Relaxed structures: YPd2Zn4

One point defect at a time was put into YPd2Zn4: Zn vacancy; Pd vacancy. The perfect cell has 28 atoms. Its lattice was held, and the atoms relaxed.

A neutral Zn vacancy in YPd2Zn4 (P42/mnm), 28-atom cell, relaxed in r2SCAN:
27
Lattice="7.3562 0 4.2891 0 7.3562 4.2891 0 -7.3562 4.2891" pbc="T T T"
Zn 2.529 0.722 2.068
Pd 1.618 -1.673 2.166
Zn 0.75 2.694 2.206
Pd 1.969 -5.12 4.289
Pd 5.192 -2.05 4.289
Zn 2.874 -1.046 4.289
Zn 4.462 1.042 4.289
Pd 2.097 1.97 4.289
Zn 1.107 4.352 4.289
Y 0.014 7.312 4.289
Y 3.711 -3.718 6.441
Zn 6.609 -2.588 6.403
Pd 1.618 -1.673 6.412
Pd 5.782 1.623 6.402
Zn 0.75 2.694 6.372
Y 3.711 3.638 6.426
Zn 4.72 -0.71 6.47
Zn 2.529 0.722 6.51
Zn 6.64 -4.316 8.578
Pd 5.268 -2.147 8.578
Zn 2.958 -1.116 8.578
Y 7.305 -0.095 8.578
Zn 4.341 1.139 8.578
Zn 6.262 2.956 8.578
Zn 4.72 -0.71 10.686
Zn 6.609 -2.588 10.754
Pd 5.782 1.623 10.754

A neutral Zn vacancy in YPd2Zn4 (P42/mnm), 28-atom cell, relaxed in PBEsol:
27
Lattice="7.308 0 4.2649 0 7.308 4.2649 0 -7.308 4.2649" pbc="T T T"
Zn 2.486 0.714 2.036
Pd 1.612 -1.687 2.168
Zn 0.756 2.697 2.198
Pd 1.963 -5.045 4.265
Pd 5.147 -2.03 4.265
Zn 2.849 -1.001 4.265
Zn 4.453 1.041 4.265
Pd 2.088 1.938 4.265
Zn 1.113 4.319 4.265
Y 0.019 7.256 4.265
Zn 0.756 2.697 6.331
Y 3.698 -3.707 6.414
Zn 6.556 -2.565 6.365
Pd 1.612 -1.687 6.362
Zn 4.673 -0.707 6.437
Pd 5.765 1.603 6.373
Y 3.698 3.601 6.381
Zn 2.486 0.714 6.494
Zn 6.604 -4.294 8.53
Pd 5.226 -2.14 8.53
Zn 2.928 -1.112 8.53
Y 7.246 -0.094 8.53
Zn 4.31 1.136 8.53
Zn 6.221 2.942 8.53
Zn 4.673 -0.707 10.623
Zn 6.556 -2.565 10.695
Pd 5.765 1.603 10.687

A neutral Pd vacancy in YPd2Zn4 (P42/mnm), 28-atom cell, relaxed in r2SCAN:
{"group": "Imm2", "cell": {"a": 8.578, "b": 10.403, "c": 10.403}, "sites": [["Pd", "2a", 0, 0, 0.2713], ["Pd", "2b", 0, 0.5, 0.2202], ["Pd", "2b", 0, 0.5, 0.779], ["Pd", "8e", 0.2468, 0.2785, 0.5008], ["Y", "2a", 0, 0, 0.9891], ["Y", "2b", 0, 0.5, 0.4961], ["Y", "4c", 0.24, 0.5, 0.9973], ["Zn", "4d", 0, 0.2134, 0.6339], ["Zn", "4d", 0, 0.2206, 0.3753], ["Zn", "4d", 0, 0.2682, 0.1316], ["Zn", "4d", 0, 0.2734, 0.8738], ["Zn", "8e", 0.2413, 0.1244, 0.772], ["Zn", "8e", 0.2479, 0.3701, 0.7274]]}

A neutral Pd vacancy in YPd2Zn4 (P42/mnm), 28-atom cell, relaxed in PBEsol:
{"group": "Imm2", "cell": {"a": 8.53, "b": 10.335, "c": 10.335}, "sites": [["Pd", "2a", 0, 0, 0.2728], ["Pd", "2b", 0, 0.5, 0.222], ["Pd", "2b", 0, 0.5, 0.7798], ["Pd", "8e", 0.2468, 0.2788, 0.5006], ["Y", "2a", 0, 0, 0.9916], ["Y", "2b", 0, 0.5, 0.4984], ["Y", "4c", 0.2391, 0.5, 0.9972], ["Zn", "4d", 0, 0.21, 0.6324], ["Zn", "4d", 0, 0.2227, 0.3741], ["Zn", "4d", 0, 0.269, 0.1306], ["Zn", "4d", 0, 0.2726, 0.8734], ["Zn", "8e", 0.2402, 0.1238, 0.7716], ["Zn", "8e", 0.248, 0.3701, 0.728]]}
